Relaxed structures: Nb3MoCo8

Hydrostatic pressure was applied to Nb3MoCo8. The atoms and the lattice relaxed at each pressure.

Nb3MoCo8 (P-4m2), at 3 GPa, spin-polarized, relaxed in PBE:
{"group": "P-4m2", "cell": {"a": 4.721, "c": 6.678}, "sites": [["Co", "4j", 0, 0.2486, 0.6252], ["Co", "4k", 0.2482, 0.5, 0.8748], ["Mo", "1a", 0, 0, 0], ["Nb", "1c", 0.5, 0.5, 0.5], ["Nb", "2g", 0, 0.5, 0.2384]]}

Nb3MoCo8 (P-4m2), at 6 GPa, relaxed in PBE:
{"group": "P-4m2", "cell": {"a": 4.7, "c": 6.648}, "sites": [["Co", "4j", 0, 0.2484, 0.6254], ["Co", "4k", 0.2483, 0.5, 0.8751], ["Mo", "1a", 0, 0, 0], ["Nb", "1c", 0.5, 0.5, 0.5], ["Nb", "2g", 0, 0.5, 0.2396]]}

Nb3MoCo8 (P-4m2), at 12 GPa, relaxed in PBE:
{"group": "P-4m2", "cell": {"a": 4.667, "c": 6.6}, "sites": [["Co", "4j", 0, 0.2485, 0.6254], ["Co", "4k", 0.2484, 0.5, 0.8751], ["Mo", "1a", 0, 0, 0], ["Nb", "1c", 0.5, 0.5, 0.5], ["Nb", "2g", 0, 0.5, 0.2404]]}
